Relaxed structures: K2Mg2PBi

In K2Mg2PBi, every K atom was replaced by Na, Rb or Cs. Each began in the structure of K2Mg2PBi, and the atoms and the lattice relaxed within its symmetry.

K2Mg2PBi (P4mm), relaxed in PBEsol (VASP):
{"group": "P4mm", "cell": {"a": 4.638, "c": 7.989}, "sites": [["Bi", "1a", 0, 0, 0.4484], ["K", "1a", 0, 0, 0.0007], ["K", "1b", 0.5, 0.5, 0.2895], ["Mg", "2c", 0, 0.5, 0.6707], ["P", "1b", 0.5, 0.5, 0.8417]]}

K2Mg2PBi (P4mm), relaxed in r2SCAN+D4 (VASP):
{"group": "P4mm", "cell": {"a": 4.653, "c": 8.007}, "sites": [["Bi", "1a", 0, 0, 0.45], ["K", "1a", 0, 0, 0.0017], ["K", "1b", 0.5, 0.5, 0.2873], ["Mg", "2c", 0, 0.5, 0.6712], ["P", "1b", 0.5, 0.5, 0.8402]]}

K2Mg2PBi (P4mm), relaxed in LDA (SIESTA):
{"group": "P4mm", "cell": {"a": 4.583, "c": 7.839}, "sites": [["Bi", "1a", 0, 0, 0.4437], ["K", "1a", 0, 0, 0.0003], ["K", "1b", 0.5, 0.5, 0.2862], ["Mg", "2c", 0, 0.5, 0.6713], ["P", "1b", 0.5, 0.5, 0.8488]]}

Na2Mg2PBi (P4mm), relaxed in PBEsol (VASP):
{"group": "P4mm", "cell": {"a": 4.488, "c": 7.365}, "sites": [["Bi", "1a", 0, 0, 0.4249], ["Mg", "2c", 0, 0.5, 0.6739], ["Na", "1a", 0, 0, 0.0062], ["Na", "1b", 0.5, 0.5, 0.2763], ["P", "1b", 0.5, 0.5, 0.8666]]}

Na2Mg2PBi (P4mm), relaxed in r2SCAN+D4 (VASP):
{"group": "P4mm", "cell": {"a": 4.491, "c": 7.353}, "sites": [["Bi", "1a", 0, 0, 0.4246], ["Mg", "2c", 0, 0.5, 0.674], ["Na", "1a", 0, 0, 0.0089], ["Na", "1b", 0.5, 0.5, 0.275], ["P", "1b", 0.5, 0.5, 0.8652]]}

Na2Mg2PBi (P4mm), relaxed in LDA (SIESTA):
{"group": "P4mm", "cell": {"a": 4.445, "c": 7.258}, "sites": [["Bi", "1a", 0, 0, 0.4206], ["Mg", "2c", 0, 0.5, 0.6737], ["Na", "1a", 0, 0, 0.0043], ["Na", "1b", 0.5, 0.5, 0.2778], ["P", "1b", 0.5, 0.5, 0.8715]]}

Rb2Mg2PBi (P4mm), relaxed in PBEsol (VASP):
{"group": "P4mm", "cell": {"a": 4.695, "c": 8.301}, "sites": [["Bi", "1a", 0, 0, 0.459], ["Mg", "2c", 0, 0.5, 0.67], ["P", "1b", 0.5, 0.5, 0.8318], ["Rb", "1a", 0, 0, 0.0003], ["Rb", "1b", 0.5, 0.5, 0.2906]]}

Rb2Mg2PBi (P4mm), relaxed in r2SCAN+D4 (VASP):
{"group": "P4mm", "cell": {"a": 4.713, "c": 8.354}, "sites": [["Bi", "1a", 0, 0, 0.4614], ["Mg", "2c", 0, 0.5, 0.6704], ["P", "1b", 0.5, 0.5, 0.8298], ["Rb", "1a", 0, 0, 0.0025], ["Rb", "1b", 0.5, 0.5, 0.2873]]}

Rb2Mg2PBi (P4mm), relaxed in LDA (SIESTA):
{"group": "P4mm", "cell": {"a": 4.645, "c": 8.15}, "sites": [["Bi", "1a", 0, 0, 0.4548], ["Mg", "2c", 0, 0.5, 0.6705], ["P", "1b", 0.5, 0.5, 0.8385], ["Rb", "1a", 0, 0, 0.0013], ["Rb", "1b", 0.5, 0.5, 0.2861]]}

Cs2Mg2PBi (P4mm), relaxed in PBEsol (VASP):
{"group": "P4mm", "cell": {"a": 4.728, "c": 8.718}, "sites": [["Bi", "1a", 0, 0, 0.4706], ["Cs", "1a", 0, 0, 0.0011], ["Cs", "1b", 0.5, 0.5, 0.2889], ["Mg", "2c", 0, 0.5, 0.6696], ["P", "1b", 0.5, 0.5, 0.8221]]}

Cs2Mg2PBi (P4mm), relaxed in r2SCAN+D4 (VASP):
{"group": "P4mm", "cell": {"a": 4.748, "c": 8.847}, "sites": [["Bi", "1a", 0, 0, 0.4745], ["Cs", "1a", 0, 0, 0.0036], ["Cs", "1b", 0.5, 0.5, 0.2859], ["Mg", "2c", 0, 0.5, 0.6697], ["P", "1b", 0.5, 0.5, 0.8184]]}

Cs2Mg2PBi (P4mm), relaxed in LDA (SIESTA):
{"group": "P4mm", "cell": {"a": 4.674, "c": 8.546}, "sites": [["Bi", "1a", 0, 0, 0.4661], ["Cs", "1a", 0, 0, 0.0037], ["Cs", "1b", 0.5, 0.5, 0.2833], ["Mg", "2c", 0, 0.5, 0.6699], ["P", "1b", 0.5, 0.5, 0.8288]]}

Rb2Mg2PBi (P4mm), held on the lattice of K2Mg2PBi, relaxed in r2SCAN (VASP):
{"group": "P4mm", "cell": {"a": 4.663, "c": 8.029}, "sites": [["Bi", "1a", 0, 0, 0.4584], ["Mg", "2c", 0, 0.5, 0.671], ["P", "1b", 0.5, 0.5, 0.835], ["Rb", "1a", 0, 0, 0.0059], ["Rb", "1b", 0.5, 0.5, 0.2804]]}

Rb2Mg2PBi (P4mm), held on the lattice of K2Mg2PBi, relaxed in PBEsol (VASP):
{"group": "P4mm", "cell": {"a": 4.638, "c": 7.989}, "sites": [["Bi", "1a", 0, 0, 0.4546], ["Mg", "2c", 0, 0.5, 0.6711], ["P", "1b", 0.5, 0.5, 0.8383], ["Rb", "1a", 0, 0, 0.004], ["Rb", "1b", 0.5, 0.5, 0.2826]]}

Rb2Mg2PBi (P4mm), held on the lattice of K2Mg2PBi, relaxed in r2SCAN+D4 (VASP):
{"group": "P4mm", "cell": {"a": 4.653, "c": 8.008}, "sites": [["Bi", "1a", 0, 0, 0.457], ["Mg", "2c", 0, 0.5, 0.6716], ["P", "1b", 0.5, 0.5, 0.836], ["Rb", "1a", 0, 0, 0.0062], ["Rb", "1b", 0.5, 0.5, 0.2793]]}

Rb2Mg2PBi (P4mm), held on the lattice of K2Mg2PBi, relaxed in LDA (SIESTA):
{"group": "P4mm", "cell": {"a": 4.584, "c": 7.838}, "sites": [["Bi", "1a", 0, 0, 0.4505], ["Mg", "2c", 0, 0.5, 0.6715], ["P", "1b", 0.5, 0.5, 0.8438], ["Rb", "1a", 0, 0, 0.0036], ["Rb", "1b", 0.5, 0.5, 0.2808]]}
